Crystal record: BaZnIn3 (I-4m2)

BaZnIn3 was built from BaZnAl3 (I-4m2) by replacing Al by In.

We optimised the atoms and lattice with plane-wave r2SCAN in our DFT code, keeping the symmetry. For comparison we relaxed it with the hybrid HSE06 (our DFT code).

Computing times, on virtual CPUs of a shared AMD EPYC server
Method | k-points | One run
r2SCAN (our DFT code) | 9×9×9 | 64 s on 1 CPU
r2SCAN+D4+SOC (our DFT code) | 9×9×9 | 2.3 min on 1 CPU
HSE06 (our DFT code) | 7×7×7 | 52 s on 6 CPUs
One run is the wall time to compute the 5-atom cell from scratch, at fixed geometry with those k-points, plus any analysis of its bands, orbitals and charges, which differs between methods.

The plasma energy is the unscreened one, from the bands' slopes on the Fermi surface, which was sampled on a fine grid of its own, and not on the k-mesh. It is not the plasmon's energy, which is shifted by transitions between bands. Among metals that have been measured, Drude fits to optical data mostly come within 10% of such values for simple and noble metals. They are up to about 40% lower for transition metals and their compounds, and lower still for strongly correlated ones. The mean over directions is a root mean square. The product ρλ of resistivity and mean free path follows from the Fermi surface alone, which was sampled on a fine grid of its own, and not on the k-mesh. It assumes one mean free path λ for all electrons, and gives neither ρ nor λ by itself. The smaller it is, the less resistivity a thin film's or wire's surfaces add. As a guide to real films it is rough: among metals that have been measured, fits to resistivity against thickness match it for some, and are larger for most, at times tenfold. The mean over directions is a harmonic one. HSE06 tends to make a metal's bands too wide and its moments too large, so a GGA is often nearer to measurement.

{"space_group": "I-4m2 (No. 119)", "abc_angstrom": [4.819, 4.819, 12.052], "angles": [90, 90, 90], "sites": [["In", "2d", 0.5, 0, 0.25], ["In", "4e", 0, 0, 0.3805], ["Zn", "2c", 0, 0.5, 0.25], ["Ba", "2a", 0, 0, 0]]}

At 0 K, PBEsol in our DFT code finds no imaginary vibration at the zone centre, though the machine-learned potential PET-MAD-S 1.6 finds it unstable against strain.

Formation energy (eV/atom): r2SCAN gives −0.435, HSE06 gives −0.394
Volume per atom (Å³): r2SCAN gives 27.99, HSE06 gives 28.20
Drude plasma energy (mean over directions), in eV: r2SCAN gives 4.59
Resistivity times mean free path, ρλ (mean over directions), in 10⁻¹⁶ Ω m²: r2SCAN gives 19.3

It has no band gap in r2SCAN. It has none in HSE06 either. Local-orbital LDA in the program SIESTA disagrees on the volume per atom, giving 25.98 Å³. r2SCAN-L in the program VASP has no result, as it failed a test of convergence.